Computed properties of TiMo7N8 (P-6m2)

The starting structure is that of MoN (P6_3/mmc), with 1/8 of the Mo replaced by Ti in one ordered arrangement.

r2SCAN: meta-GGA DFT (our DFT code), gave the structure
PBEsol: plane-wave DFT (our DFT code), relaxed for itself
PET-OMat-S: machine-learned potential, relaxed for itself
HSEsol: hybrid DFT (our DFT code), relaxed for itself

Computing times, on virtual CPUs of a shared AMD EPYC server
Method | k-points | One run
r2SCAN (our DFT code) | 13×13×2 | 1.8 min on 1 CPU
r2SCAN (VASP) | 13×13×2 | not given
PBEsol (our DFT code) | 13×13×2 | 53 s on 1 CPU
r2SCAN+SOC (our DFT code) | 13×13×2 | 2.3 min on 2 CPUs
SCAN+rVV10 (VASP) | 13×13×2 | not given
HSEsol (our DFT code) | 12×12×2 | 48 s on 8 CPUs
HSE06 (our DFT code) | 12×12×2 | 52 s on 8 CPUs
PET-OMat-S | n/a | under 1 s on 1 CPU
One run is the wall time to compute the 16-atom cell from scratch, at fixed geometry with those k-points, plus any analysis of its bands, orbitals and charges, which differs between methods.

HSEsol tends to make a metal's bands too wide and its moments too large, so a GGA is often nearer to measurement. HSEsol is HSE06's screened hybrid on PBEsol in place of PBE. The density of states is a broadened average over interpolated bands, and can be 20% or more from the value at the Fermi level itself.

{"space_group": "P-6m2 (No. 187)", "abc_angstrom": [2.844, 2.844, 22.703], "angles": [90, 90, 120], "sites": [["N", "2h", 0.3333, 0.6667, 0.1907], ["N", "2i", 0.6667, 0.3333, 0.0601], ["N", "2h", 0.3333, 0.6667, 0.3103], ["N", "2i", 0.6667, 0.3333, 0.4391], ["Ti", "1b", 0, 0, 0.5], ["Mo", "2g", 0, 0, 0.2511], ["Mo", "1a", 0, 0, 0], ["Mo", "2g", 0, 0, 0.1257], ["Mo", "2g", 0, 0, 0.3778]]}

Property | r2SCAN | PBEsol | PET-OMat-S | HSEsol
Formation energy (eV/atom) | −0.655 | −0.739 | −0.626 | n/a
Bulk modulus (GPa) | n/a | 368 | 336 | n/a
Density of states within 0.4 eV of E_F (states/eV per atom) | 0.39 | 0.41 | n/a | 0.30
Shear modulus (GPa) | n/a | 230 | 202 | n/a

At 0 K, PBEsol finds no imaginary vibration at the zone centre.